Relaxed structures: TiCr2Pt9

In TiCr2Pt9, one Cr atom in 8 was replaced by V, Mn or Fe. All runs used one cell of 48 atoms, in which the atoms and the lattice relaxed.

TiCr2Pt9 (P4/mmm), spin-polarized, relaxed in PBEsol:
{"group": "P4/mmm", "cell": {"a": 3.878, "c": 11.624}, "sites": [["Cr", "2g", 0, 0, 0.3386], ["Pt", "1c", 0.5, 0.5, 0], ["Pt", "2e", 0, 0.5, 0.5], ["Pt", "2h", 0.5, 0.5, 0.3326], ["Pt", "4i", 0, 0.5, 0.166], ["Ti", "1a", 0, 0, 0]]}

V substituting for Cr in TiCr2Pt9 (P4/mmm), 1 in 8, spin-polarized, relaxed in PBEsol:
{"group": "I4mm", "cell": {"a": 7.757, "c": 23.252}, "sites": [["Cr", "2a", 0, 0, 0.3313], ["Cr", "2a", 0, 0, 0.6693], ["Cr", "2a", 0, 0, 0.8305], ["Cr", "4b", 0, 0.5, 0.169], ["Cr", "4b", 0, 0.5, 0.3314], ["Pt", "8c", 0.2482, 0.2482, 0.1663], ["Pt", "8c", 0.2498, 0.2498, 0.3336], ["Pt", "8c", 0.2498, 0.2498, 0.0002], ["Pt", "8d", 0, 0.2482, 0.2494], ["Pt", "8d", 0, 0.2489, 0.0832], ["Pt", "8d", 0, 0.2497, 0.4173], ["Pt", "8d", 0, 0.2501, 0.917], ["Pt", "8d", 0, 0.2504, 0.5833], ["Pt", "8d", 0, 0.2508, 0.7498], ["Ti", "2a", 0, 0, 0.4999], ["Ti", "2a", 0, 0, 0.9998], ["Ti", "4b", 0, 0.5, 0.4994], ["V", "2a", 0, 0, 0.1698]]}

V substituting for Cr in TiCr2Pt9 (P4/mmm), 1 in 8, spin-polarized, relaxed in r2SCAN:
{"group": "I4mm", "cell": {"a": 7.814, "c": 23.423}, "sites": [["Cr", "2a", 0, 0, 0.3315], ["Cr", "2a", 0, 0, 0.6695], ["Cr", "2a", 0, 0, 0.8306], ["Cr", "4b", 0, 0.5, 0.1688], ["Cr", "4b", 0, 0.5, 0.3313], ["Pt", "8c", 0.2474, 0.2474, 0.1658], ["Pt", "8c", 0.2496, 0.2496, 0.3339], ["Pt", "8c", 0.2498, 0.2498, 0.0002], ["Pt", "8d", 0, 0.2477, 0.2492], ["Pt", "8d", 0, 0.2486, 0.0824], ["Pt", "8d", 0, 0.2497, 0.4181], ["Pt", "8d", 0, 0.2502, 0.9176], ["Pt", "8d", 0, 0.2503, 0.5828], ["Pt", "8d", 0, 0.2513, 0.7496], ["Ti", "2a", 0, 0, 0.4999], ["Ti", "2a", 0, 0, 0.9998], ["Ti", "4b", 0, 0.5, 0.4994], ["V", "2a", 0, 0, 0.1705]]}

Mn substituting for Cr in TiCr2Pt9 (P4/mmm), 1 in 8, spin-polarized, relaxed in PBEsol:
{"group": "I4mm", "cell": {"a": 7.756, "c": 23.255}, "sites": [["Cr", "2a", 0, 0, 0.3303], ["Cr", "2a", 0, 0, 0.6693], ["Cr", "2a", 0, 0, 0.8306], ["Cr", "4b", 0, 0.5, 0.1693], ["Cr", "4b", 0, 0.5, 0.3311], ["Mn", "2a", 0, 0, 0.1678], ["Pt", "8c", 0.2485, 0.2485, 0.6664], ["Pt", "8c", 0.2499, 0.2499, 0.8338], ["Pt", "8c", 0.25, 0.25, 0.4999], ["Pt", "8d", 0, 0.2498, 0.5829], ["Pt", "8d", 0, 0.2499, 0.9171], ["Pt", "8d", 0, 0.2501, 0.7502], ["Pt", "8d", 0, 0.2502, 0.4169], ["Pt", "8d", 0, 0.2504, 0.2502], ["Pt", "8d", 0, 0.2509, 0.0829], ["Ti", "2a", 0, 0, 0.0002], ["Ti", "2a", 0, 0, 0.4999], ["Ti", "4b", 0, 0.5, 0.0002]]}

Mn substituting for Cr in TiCr2Pt9 (P4/mmm), 1 in 8, spin-polarized, relaxed in r2SCAN:
{"group": "I4mm", "cell": {"a": 7.816, "c": 23.429}, "sites": [["Cr", "2a", 0, 0, 0.3305], ["Cr", "2a", 0, 0, 0.6693], ["Cr", "2a", 0, 0, 0.8308], ["Cr", "4b", 0, 0.5, 0.1692], ["Cr", "4b", 0, 0.5, 0.3312], ["Mn", "2a", 0, 0, 0.1675], ["Pt", "8c", 0.2479, 0.2479, 0.666], ["Pt", "8c", 0.2499, 0.2499, 0.9999], ["Pt", "8c", 0.2499, 0.2499, 0.8341], ["Pt", "8d", 0, 0.2495, 0.2499], ["Pt", "8d", 0, 0.2499, 0.4177], ["Pt", "8d", 0, 0.25, 0.5821], ["Pt", "8d", 0, 0.2501, 0.9177], ["Pt", "8d", 0, 0.2508, 0.0823], ["Pt", "8d", 0, 0.251, 0.7504], ["Ti", "2a", 0, 0, 0.0004], ["Ti", "2a", 0, 0, 0.4997], ["Ti", "4b", 0, 0.5, 0.0001]]}

Fe substituting for Cr in TiCr2Pt9 (P4/mmm), 1 in 8, spin-polarized, relaxed in PBEsol:
{"group": "I4mm", "cell": {"a": 7.755, "c": 23.247}, "sites": [["Cr", "2a", 0, 0, 0.3305], ["Cr", "2a", 0, 0, 0.6693], ["Cr", "2a", 0, 0, 0.8306], ["Cr", "4b", 0, 0.5, 0.1692], ["Cr", "4b", 0, 0.5, 0.3313], ["Fe", "2a", 0, 0, 0.1677], ["Pt", "8c", 0.2494, 0.2494, 0.6664], ["Pt", "8c", 0.2498, 0.2498, 0.3337], ["Pt", "8c", 0.2499, 0.2499, 0.0001], ["Pt", "8d", 0, 0.2489, 0.2495], ["Pt", "8d", 0, 0.2499, 0.0833], ["Pt", "8d", 0, 0.2499, 0.9171], ["Pt", "8d", 0, 0.2501, 0.583], ["Pt", "8d", 0, 0.2501, 0.417], ["Pt", "8d", 0, 0.2506, 0.7502], ["Ti", "2a", 0, 0, 0], ["Ti", "2a", 0, 0, 0.4998], ["Ti", "4b", 0, 0.5, 0.0001]]}

Fe substituting for Cr in TiCr2Pt9 (P4/mmm), 1 in 8, spin-polarized, relaxed in r2SCAN:
{"group": "I4mm", "cell": {"a": 7.814, "c": 23.419}, "sites": [["Cr", "2a", 0, 0, 0.3309], ["Cr", "2a", 0, 0, 0.6695], ["Cr", "2a", 0, 0, 0.8306], ["Cr", "4b", 0, 0.5, 0.1689], ["Cr", "4b", 0, 0.5, 0.3316], ["Fe", "2a", 0, 0, 0.1681], ["Pt", "8c", 0.2495, 0.2495, 0.3339], ["Pt", "8c", 0.2496, 0.2496, 0.0001], ["Pt", "8c", 0.2499, 0.2499, 0.666], ["Pt", "8d", 0, 0.2475, 0.2491], ["Pt", "8d", 0, 0.2493, 0.0827], ["Pt", "8d", 0, 0.2498, 0.418], ["Pt", "8d", 0, 0.2501, 0.9176], ["Pt", "8d", 0, 0.2503, 0.5824], ["Pt", "8d", 0, 0.2519, 0.7502], ["Ti", "2a", 0, 0, 0.0001], ["Ti", "2a", 0, 0, 0.4998], ["Ti", "4b", 0, 0.5, 0.4999]]}
